Relaxed structures: TiW7

In TiW7, one Ti atom in 4 was replaced by Mg, Zr or Hf. All runs used one cell of 32 atoms, in which the atoms and the lattice relaxed.

TiW7 (Im-3m), relaxed in HSE06:
{"group": "Im-3m", "cell": {"a": 6.314}, "sites": [["Ti", "2a", 0, 0, 0], ["W", "6b", 0, 0, 0.5], ["W", "8c", 0.25, 0.25, 0.25]]}

Mg substituting for Ti in TiW7 (Im-3m), 1 in 4, relaxed in r2SCAN:
{"group": "Fm-3m", "cell": {"a": 12.662}, "sites": [["Mg", "4a", 0, 0, 0], ["Ti", "4b", 0, 0, 0.5], ["Ti", "8c", 0.25, 0.25, 0.25], ["W", "24d", 0, 0.25, 0.25], ["W", "24e", 0, 0, 0.2486], ["W", "32f", 0.1248, 0.1248, 0.3752], ["W", "32f", 0.1261, 0.1261, 0.1261]]}

Mg substituting for Ti in TiW7 (Im-3m), 1 in 4, relaxed in PBEsol:
{"group": "Fm-3m", "cell": {"a": 12.597}, "sites": [["Mg", "4a", 0, 0, 0], ["Ti", "4b", 0, 0, 0.5], ["Ti", "8c", 0.25, 0.25, 0.25], ["W", "24d", 0, 0.25, 0.25], ["W", "24e", 0, 0, 0.2487], ["W", "32f", 0.1248, 0.1248, 0.3752], ["W", "32f", 0.1264, 0.1264, 0.1264]]}

Mg substituting for Ti in TiW7 (Im-3m), 1 in 4, relaxed in HSE06:
{"group": "Fm-3m", "cell": {"a": 12.639}, "sites": [["Mg", "4a", 0, 0, 0], ["Ti", "4b", 0, 0, 0.5], ["Ti", "8c", 0.25, 0.25, 0.25], ["W", "24d", 0, 0.25, 0.25], ["W", "24e", 0, 0, 0.2484], ["W", "32f", 0.1248, 0.1248, 0.3752], ["W", "32f", 0.126, 0.126, 0.126]]}

Zr substituting for Ti in TiW7 (Im-3m), 1 in 4, relaxed in r2SCAN:
{"group": "Fm-3m", "cell": {"a": 12.69}, "sites": [["Ti", "4b", 0, 0, 0.5], ["Ti", "8c", 0.25, 0.25, 0.25], ["W", "24d", 0, 0.25, 0.25], ["W", "24e", 0, 0, 0.2515], ["W", "32f", 0.1248, 0.1248, 0.3752], ["W", "32f", 0.1265, 0.1265, 0.1265], ["Zr", "4a", 0, 0, 0]]}

Zr substituting for Ti in TiW7 (Im-3m), 1 in 4, relaxed in PBEsol:
{"group": "Fm-3m", "cell": {"a": 12.624}, "sites": [["Ti", "4b", 0, 0, 0.5], ["Ti", "8c", 0.25, 0.25, 0.25], ["W", "24d", 0, 0.25, 0.25], ["W", "24e", 0, 0, 0.2514], ["W", "32f", 0.1249, 0.1249, 0.3751], ["W", "32f", 0.1264, 0.1264, 0.1264], ["Zr", "4a", 0, 0, 0]]}

Zr substituting for Ti in TiW7 (Im-3m), 1 in 4, relaxed in HSE06:
{"group": "Fm-3m", "cell": {"a": 12.665}, "sites": [["Ti", "4b", 0, 0, 0.5], ["Ti", "8c", 0.25, 0.25, 0.25], ["W", "24d", 0, 0.25, 0.25], ["W", "24e", 0, 0, 0.2514], ["W", "32f", 0.1248, 0.1248, 0.3752], ["W", "32f", 0.1265, 0.1265, 0.1265], ["Zr", "4a", 0, 0, 0]]}

Hf substituting for Ti in TiW7 (Im-3m), 1 in 4, relaxed in r2SCAN:
{"group": "Fm-3m", "cell": {"a": 12.685}, "sites": [["Hf", "4a", 0, 0, 0], ["Ti", "4b", 0, 0, 0.5], ["Ti", "8c", 0.25, 0.25, 0.25], ["W", "24d", 0, 0.25, 0.25], ["W", "24e", 0, 0, 0.2509], ["W", "32f", 0.1248, 0.1248, 0.3752], ["W", "32f", 0.1264, 0.1264, 0.1264]]}

Hf substituting for Ti in TiW7 (Im-3m), 1 in 4, relaxed in PBEsol:
{"group": "Fm-3m", "cell": {"a": 12.62}, "sites": [["Hf", "4a", 0, 0, 0], ["Ti", "4b", 0, 0, 0.5], ["Ti", "8c", 0.25, 0.25, 0.25], ["W", "24d", 0, 0.25, 0.25], ["W", "24e", 0, 0, 0.251], ["W", "32f", 0.1248, 0.1248, 0.3752], ["W", "32f", 0.1264, 0.1264, 0.1264]]}

Hf substituting for Ti in TiW7 (Im-3m), 1 in 4, relaxed in HSE06:
{"group": "Fm-3m", "cell": {"a": 12.662}, "sites": [["Hf", "4a", 0, 0, 0], ["Ti", "4b", 0, 0, 0.5], ["Ti", "8c", 0.25, 0.25, 0.25], ["W", "24d", 0, 0.25, 0.25], ["W", "24e", 0, 0, 0.2509], ["W", "32f", 0.1248, 0.1248, 0.3752], ["W", "32f", 0.1265, 0.1265, 0.1265]]}
